Relaxed structures: Hf3Ti2Se10

Sheets with different numbers of layers were taken from layered Hf3Ti2Se10, stacked as in the bulk. Each sheet stands free in vacuum, and its atoms and in-plane lattice relaxed.

Hf3Ti2Se10 (C2/m), relaxed in rVV10 (our DFT code):
{"group": "C2/m", "cell": {"a": 22.933, "b": 3.72, "c": 8.879, "beta": 103.57}, "sites": [["Hf", "2c", 0, 0, 0.5], ["Hf", "4i", 0.1033, 0.5, 0.2966], ["Se", "4i", 0.017, 0.5, 0.7252], ["Se", "4i", 0.0868, 0, 0.0735], ["Se", "4i", 0.1198, 0, 0.5234], ["Se", "4i", 0.1841, 0.5, 0.8868], ["Se", "4i", 0.2213, 0.5, 0.3129], ["Ti", "4i", 0.2038, 0, 0.0998]]}

Hf3Ti2Se10 (C2/m), relaxed in r2SCAN+D3(BJ) (our DFT code):
{"group": "C2/m", "cell": {"a": 22.743, "b": 3.678, "c": 8.82, "beta": 103.0}, "sites": [["Hf", "2c", 0, 0, 0.5], ["Hf", "4i", 0.1032, 0.5, 0.2972], ["Se", "4i", 0.016, 0.5, 0.7224], ["Se", "4i", 0.0878, 0, 0.0764], ["Se", "4i", 0.1189, 0, 0.5206], ["Se", "4i", 0.1851, 0.5, 0.8897], ["Se", "4i", 0.2204, 0.5, 0.3098], ["Ti", "4i", 0.2032, 0, 0.0994]]}

A sheet of Hf3Ti2Se10 (C2/m), 1 layer, relaxed in HSE06+D3 (VASP):
15
Lattice="3.6743 0 0 -1.8372 15.8424 0 0 0 16.2398" pbc="T T F"
Se 1.837 10.543 6.533
Se 0 1.203 6.592
Se 1.837 4.228 6.647
Se 0 7.273 6.583
Se 0 13.789 6.556
Hf 1.837 0.096 8.142
Ti 0 3.245 8.15
Ti 1.837 6.291 8.09
Hf 0 9.44 8.097
Hf 1.837 12.689 8.12
Se 0 5.308 9.593
Se 1.837 8.333 9.647
Se 1.837 2.263 9.657
Se 0 11.589 9.684
Se 1.837 14.836 9.706

A sheet of Hf3Ti2Se10 (C2/m), 1 layer, relaxed in rVV10 (our DFT code):
15
Lattice="3.7186 0 0 -1.8593 16.0592 0 0 0 16.2398" pbc="T T F"
Se 0 7.378 6.541
Se 1.859 10.691 6.498
Se 0 13.982 6.525
Se 0 1.219 6.564
Se 1.859 4.28 6.614
Hf 1.859 0.106 8.147
Ti 1.859 6.364 8.074
Hf 0 9.561 8.093
Hf 1.859 12.863 8.12
Ti 0 3.302 8.166
Se 0 5.387 9.626
Se 1.859 2.288 9.699
Se 1.859 8.448 9.675
Se 0 11.744 9.715
Se 1.859 15.034 9.742

A sheet of Hf3Ti2Se10 (C2/m), 1 layer, relaxed in r2SCAN+D3(BJ) (our DFT code):
15
Lattice="3.6849 0 0 -1.8424 15.9124 0 0 0 16.2398" pbc="T T F"
Se 1.842 10.591 6.532
Se 0 1.205 6.591
Se 1.842 4.244 6.644
Se 0 7.311 6.577
Se 0 13.852 6.554
Hf 1.842 0.099 8.142
Ti 1.842 6.314 8.084
Hf 0 9.479 8.098
Hf 1.842 12.745 8.12
Ti 0 3.265 8.155
Se 0 5.334 9.596
Se 1.842 8.373 9.649
Se 1.842 2.267 9.662
Se 0 11.639 9.685
Se 1.842 14.899 9.708

A sheet of Hf3Ti2Se10 (C2/m), 2 layers, relaxed in HSE06+D3 (VASP):
30
Lattice="3.6714 0 0 -1.8357 15.8278 0 0 0 22.401" pbc="T T F"
Se 1.836 10.521 6.441
Se 0 13.785 6.449
Se 0 1.22 6.516
Se 0 7.25 6.531
Se 1.836 4.228 6.605
Hf 0 9.433 8.016
Hf 1.836 12.679 8.009
Hf 1.836 0.097 8.05
Ti 0 3.245 8.107
Ti 1.836 6.288 8.054
Se 1.836 2.24 9.595
Se 0 5.302 9.553
Se 1.836 8.346 9.579
Se 0 11.592 9.581
Se 1.836 14.812 9.606
Se 0 0.987 12.806
Se 1.836 4.243 12.795
Se 0 7.462 12.82
Se 1.836 10.708 12.822
Se 0 13.752 12.848
Ti 1.836 12.766 14.347
Ti 0 15.809 14.294
Hf 0 3.13 14.351
Hf 1.836 6.376 14.392
Hf 0 9.621 14.385
Se 1.836 14.827 15.796
Se 1.836 2.007 15.885
Se 0 11.804 15.87
Se 0 5.27 15.952
Se 1.836 8.534 15.96

A sheet of Hf3Ti2Se10 (C2/m), 2 layers, relaxed in rVV10 (our DFT code):
30
Lattice="3.7185 0 0 -1.8593 16.0586 0 0 0 22.401" pbc="T T F"
Se 1.859 10.674 6.468
Se 0 13.994 6.469
Se 0 1.252 6.551
Se 0 7.357 6.573
Se 1.859 4.293 6.658
Hf 1.859 0.109 8.104
Ti 1.859 6.372 8.134
Hf 0 9.564 8.08
Hf 1.859 12.865 8.058
Ti 0 3.311 8.21
Se 1.859 2.257 9.71
Se 0 5.387 9.679
Se 1.859 8.484 9.686
Se 0 11.77 9.669
Se 1.859 15.023 9.694
Se 0 1.017 12.691
Se 1.859 4.309 12.707
Se 0 7.562 12.732
Se 1.859 10.848 12.715
Se 0 13.945 12.722
Ti 0 16.021 14.191
Hf 0 3.165 14.297
Hf 1.859 6.467 14.343
Hf 0 9.769 14.321
Ti 1.859 12.96 14.267
Se 1.859 15.039 15.743
Se 1.859 2.021 15.85
Se 0 11.976 15.828
Se 0 5.338 15.932
Se 1.859 8.659 15.933

A sheet of Hf3Ti2Se10 (C2/m), 2 layers, relaxed in r2SCAN+D3(BJ) (our DFT code):
30
Lattice="3.6813 0 0 -1.8407 15.8965 0 0 0 22.401" pbc="T T F"
Se 1.841 10.566 6.507
Se 0 13.852 6.509
Se 0 1.234 6.588
Se 0 7.284 6.61
Se 1.841 4.25 6.691
Hf 1.841 0.102 8.115
Ti 1.841 6.313 8.142
Hf 0 9.473 8.089
Hf 1.841 12.736 8.069
Ti 0 3.268 8.203
Se 0 5.331 9.649
Se 0 11.651 9.646
Se 1.841 2.237 9.681
Se 1.841 8.398 9.661
Se 1.841 14.873 9.671
Se 0 1.004 12.72
Se 1.841 4.264 12.73
Se 1.841 10.739 12.74
Se 0 7.486 12.755
Se 0 13.806 12.752
Ti 0 15.869 14.198
Hf 0 3.138 14.286
Hf 1.841 6.401 14.332
Hf 0 9.665 14.312
Ti 1.841 12.824 14.259
Se 1.841 14.887 15.71
Se 1.841 2.006 15.813
Se 0 11.853 15.791
Se 0 5.285 15.892
Se 1.841 8.571 15.894
